Relaxed structures: YGaSe2H2

In YGaSe2H2, every Se atom was replaced by S or Te. Each began in the structure of YGaSe2H2, and the atoms and the lattice relaxed within its symmetry.

YGaS2H2 (Pmm2), held on the lattice of YGaSe2H2, relaxed in PBEsol (GPAW):
{"group": "Pmm2", "cell": {"a": 3.639, "b": 3.889, "c": 6.461}, "sites": [["Ga", "1a", 0, 0, 0.9714], ["H", "1a", 0, 0, 0.6989], ["H", "1c", 0.5, 0, 0.0955], ["S", "1b", 0, 0.5, 0.3828], ["S", "1d", 0.5, 0.5, 0.8385], ["Y", "1c", 0.5, 0, 0.5129]]}
